Relaxed structures: Cd3SeTe2

Biaxial strain was applied to Cd3SeTe2 in the (001) plane. Positive strain is tensile. Indices refer to the conventional cell of the ordered crystal (C2). On the hexagonal axes of the simpler crystal in which Se and Te aren't told apart, (001) is of the type {0001}. The atoms and the rest of the lattice relaxed, so that the only stress is the imposed one.

Cd3SeTe2 (C2), -1.5% biaxial strain in the (001) plane, relaxed in PBEsol:
{"group": "C2", "cell": {"a": 7.43, "b": 4.429, "c": 10.239, "beta": 90.03}, "sites": [["Cd", "2a", 0, 0.5085, 0], ["Cd", "4c", 0.2463, 0.2464, 0.3454], ["Se", "2b", 0, 0.5027, 0.5], ["Te", "4c", 0.2474, 0.248, 0.8252]]}

Cd3SeTe2 (C2), +1.5% biaxial strain in the (001) plane, relaxed in PBEsol:
{"group": "C2", "cell": {"a": 7.656, "b": 4.564, "c": 9.905, "beta": 90.0}, "sites": [["Cd", "2a", 0, 0.5028, 0], ["Cd", "4c", 0.2488, 0.2488, 0.3457], ["Se", "2b", 0, 0.5008, 0.5], ["Te", "4c", 0.2493, 0.2494, 0.825]]}

Cd3SeTe2 (C2), +3% biaxial strain in the (001) plane, relaxed in PBEsol:
{"group": "C2", "cell": {"a": 7.769, "b": 4.631, "c": 9.741, "beta": 90.0}, "sites": [["Cd", "2a", 0, 0.4982, 0], ["Cd", "4c", 0.2492, 0.7508, 0.6541], ["Se", "2b", 0, 0.4995, 0.5], ["Te", "4c", 0.2495, 0.7504, 0.1752]]}

Cd3SeTe2 (C2), +3% biaxial strain in the (001) plane, other dimensions held, relaxed in PBEsol:
{"group": "C2", "cell": {"a": 7.769, "b": 4.631, "c": 10.071, "beta": 90.01}, "sites": [["Cd", "2a", 0, 0.5004, 0], ["Cd", "4c", 0.2497, 0.2498, 0.3455], ["Se", "2b", 0, 0.5, 0.5], ["Te", "4c", 0.2499, 0.25, 0.8252]]}
